Relaxed structures: TaNbWC3

Biaxial strain was applied to TaNbWC3 in the (0001) plane. Positive strain is tensile. The atoms and the rest of the lattice relaxed, so that the only stress is the imposed one.

TaNbWC3 (P3m1), unstable to distortion according to a learned potential, relaxed in PBE (GPAW):
{"group": "P3m1", "cell": {"a": 3.14, "c": 7.695}, "sites": [["C", "1a", 0, 0, 0.8383], ["C", "1b", "1/3", "2/3", 0.5015], ["C", "1c", "2/3", "1/3", 0.16], ["Nb", "1a", 0, 0, 0.3317], ["Ta", "1c", "2/3", "1/3", 0.6679], ["W", "1b", "1/3", "2/3", 0.0007]]}

TaNbWC3 (P3m1), -0.5% biaxial strain in the (0001) plane, relaxed in r2SCAN (VASP):
{"group": "P3m1", "cell": {"a": 3.121, "c": 7.724}, "sites": [["C", "1a", 0, 0, 0.8376], ["C", "1b", "1/3", "2/3", 0.5026], ["C", "1c", "2/3", "1/3", 0.1595], ["Nb", "1a", 0, 0, 0.3321], ["Ta", "1c", "2/3", "1/3", 0.6678], ["W", "1b", "1/3", "2/3", 0.0003]]}

TaNbWC3 (P3m1), -0.5% biaxial strain in the (0001) plane, relaxed in PBE (GPAW):
{"group": "P3m1", "cell": {"a": 3.124, "c": 7.73}, "sites": [["C", "1a", 0, 0, 0.8381], ["C", "1b", "1/3", "2/3", 0.5016], ["C", "1c", "2/3", "1/3", 0.1601], ["Nb", "1a", 0, 0, 0.3321], ["Ta", "1c", "2/3", "1/3", 0.6677], ["W", "1b", "1/3", "2/3", 0.0005]]}

TaNbWC3 (P3m1), -1% biaxial strain in the (0001) plane, relaxed in r2SCAN (VASP):
{"group": "P3m1", "cell": {"a": 3.105, "c": 7.757}, "sites": [["C", "1a", 0, 0, 0.8375], ["C", "1b", "1/3", "2/3", 0.5026], ["C", "1c", "2/3", "1/3", 0.1597], ["Nb", "1a", 0, 0, 0.3324], ["Ta", "1c", "2/3", "1/3", 0.6676], ["W", "1b", "1/3", "2/3", 0.0002]]}

TaNbWC3 (P3m1), -1% biaxial strain in the (0001) plane, relaxed in PBE (GPAW):
{"group": "P3m1", "cell": {"a": 3.108, "c": 7.764}, "sites": [["C", "1a", 0, 0, 0.838], ["C", "1b", "1/3", "2/3", 0.5016], ["C", "1c", "2/3", "1/3", 0.1603], ["Nb", "1a", 0, 0, 0.3324], ["Ta", "1c", "2/3", "1/3", 0.6674], ["W", "1b", "1/3", "2/3", 0.0003]]}

TaNbWC3 (P3m1), -1.5% biaxial strain in the (0001) plane, relaxed in r2SCAN (VASP):
{"group": "P3m1", "cell": {"a": 3.09, "c": 7.79}, "sites": [["C", "1a", 0, 0, 0.8374], ["C", "1b", "1/3", "2/3", 0.5026], ["C", "1c", "2/3", "1/3", 0.1598], ["Nb", "1a", 0, 0, 0.3328], ["Ta", "1c", "2/3", "1/3", 0.6674], ["W", "1b", "1/3", "2/3", 0]]}

TaNbWC3 (P3m1), -1.5% biaxial strain in the (0001) plane, relaxed in PBE (GPAW):
{"group": "P3m1", "cell": {"a": 3.092, "c": 7.799}, "sites": [["C", "1a", 0, 0, 0.8378], ["C", "1b", "1/3", "2/3", 0.5016], ["C", "1c", "2/3", "1/3", 0.1605], ["Nb", "1a", 0, 0, 0.3328], ["Ta", "1c", "2/3", "1/3", 0.6672], ["W", "1b", "1/3", "2/3", 0.0002]]}

TaNbWC3 (P3m1), -1.5% biaxial strain in the (0001) plane, other dimensions held, relaxed in r2SCAN (VASP):
{"group": "P3m1", "cell": {"a": 3.09, "c": 7.69}, "sites": [["C", "1a", 0, 0, 0.8376], ["C", "1b", "1/3", "2/3", 0.5023], ["C", "1c", "2/3", "1/3", 0.1599], ["Nb", "1a", 0, 0, 0.3322], ["Ta", "1c", "2/3", "1/3", 0.6677], ["W", "1b", "1/3", "2/3", 0.0002]]}

TaNbWC3 (P3m1), -1.5% biaxial strain in the (0001) plane, other dimensions held, relaxed in PBE (GPAW):
{"group": "P3m1", "cell": {"a": 3.092, "c": 7.695}, "sites": [["C", "1a", 0, 0, 0.838], ["C", "1b", "1/3", "2/3", 0.5013], ["C", "1c", "2/3", "1/3", 0.1605], ["Nb", "1a", 0, 0, 0.3322], ["Ta", "1c", "2/3", "1/3", 0.6675], ["W", "1b", "1/3", "2/3", 0.0004]]}
